Relaxed structures: CdHg3Br8

Biaxial strain was applied to CdHg3Br8 in the (001) plane. Positive strain is tensile. The atoms and the rest of the lattice relaxed, so that the only stress is the imposed one.

CdHg3Br8 (P-42m), -2% biaxial strain in the (001) plane, relaxed in PBE+D3(BJ) (VASP):
{"group": "P-42m", "cell": {"a": 5.794, "c": 11.756}, "sites": [["Br", "4n", 0.2473, 0.2473, 0.8576], ["Br", "4n", 0.2501, 0.2501, 0.3554], ["Cd", "1a", 0, 0, 0], ["Hg", "1d", 0.5, 0.5, 0], ["Hg", "2f", 0, 0.5, 0.5]]}

CdHg3Br8 (P-42m), -1% biaxial strain in the (001) plane, relaxed in PBE+D3(BJ) (VASP):
{"group": "P-42m", "cell": {"a": 5.853, "c": 11.581}, "sites": [["Br", "4n", 0.2473, 0.2473, 0.8574], ["Br", "4n", 0.2501, 0.2501, 0.3551], ["Cd", "1a", 0, 0, 0], ["Hg", "1d", 0.5, 0.5, 0], ["Hg", "2f", 0, 0.5, 0.5]]}

CdHg3Br8 (P-42m), +1% biaxial strain in the (001) plane, relaxed in PBE+D3(BJ) (VASP):
{"group": "P-42m", "cell": {"a": 5.971, "c": 11.213}, "sites": [["Br", "4n", 0.2474, 0.2474, 0.8567], ["Br", "4n", 0.25, 0.25, 0.3544], ["Cd", "1a", 0, 0, 0], ["Hg", "1d", 0.5, 0.5, 0], ["Hg", "2f", 0, 0.5, 0.5]]}

CdHg3Br8 (P-42m), +2% biaxial strain in the (001) plane, relaxed in PBE+D3(BJ) (VASP):
{"group": "P-42m", "cell": {"a": 6.03, "c": 11.016}, "sites": [["Br", "4n", 0.2474, 0.2474, 0.8563], ["Br", "4n", 0.25, 0.25, 0.3539], ["Cd", "1a", 0, 0, 0], ["Hg", "1d", 0.5, 0.5, 0], ["Hg", "2f", 0, 0.5, 0.5]]}

CdHg3Br8 (P-42m), +2% biaxial strain in the (001) plane, other dimensions held, relaxed in PBE+D3(BJ) (VASP):
{"group": "P-42m", "cell": {"a": 6.03, "c": 11.4}, "sites": [["Br", "4n", 0.2474, 0.2474, 0.8601], ["Br", "4n", 0.25, 0.25, 0.3579], ["Cd", "1a", 0, 0, 0], ["Hg", "1d", 0.5, 0.5, 0], ["Hg", "2f", 0, 0.5, 0.5]]}
